PtGeO2 (P4/nmm)

PtGeO2 was derived from SnGeO2 (C2/m; itself made from SnO by substitution) by replacing Sn by Pt.

Method
r2SCAN+rVV10: meta-GGA DFT (VASP), gave the structure
rev-vdW-DF2: plane-wave DFT (VASP), relaxed for itself

Computing times, on virtual CPUs of a shared Intel Xeon server
Method | k-points | One run
r2SCAN+rVV10 (VASP) | 11×11×5 | 3 min on 4 CPUs
rev-vdW-DF2 (VASP) | 11×11×5 | 2 min on 1 CPU
SCAN (VASP) | 11×11×5 | 4.1 min on 1 CPU
TASK (VASP) | 11×11×5 | 2.9 min on 1 CPU
HSE06 (VASP) | 6×6×3 | 13 min on 16 CPUs
One run is the wall time to compute the 8-atom cell from scratch, at fixed geometry with those k-points, plus any analysis of its bands, orbitals and charges, which differs between methods.

A machine-learned potential finds that this structure, once disturbed, distorts and gains at least 325 meV per atom. The density of states is a broadened average over interpolated bands, and can be 20% or more from the value at the Fermi level itself.

Structure
{"space_group": "P4/nmm (No. 129, origin choice 1)", "abc_angstrom": [3.423, 3.423, 8.482], "angles": [90, 90, 90], "sites": [["O", "4f", 0, 0, 0.2489], ["Ge", "2c", 0.5, 0, 0.1344], ["Pt", "2c", 0, 0.5, 0.415]]}

Properties
Property | Method and value
Formation energy (eV/atom) | r2SCAN+rVV10 gives −0.371, rev-vdW-DF2 gives −0.416
Volume per atom (Å³) | r2SCAN+rVV10 gives 12.42, rev-vdW-DF2 gives 13.01
Density of states at E_F (states/eV per atom) | r2SCAN+rVV10 gives 0.63, rev-vdW-DF2 gives 0.64

It has no band gap in r2SCAN+rVV10, and the states at the Fermi level are mainly Pt d and O p.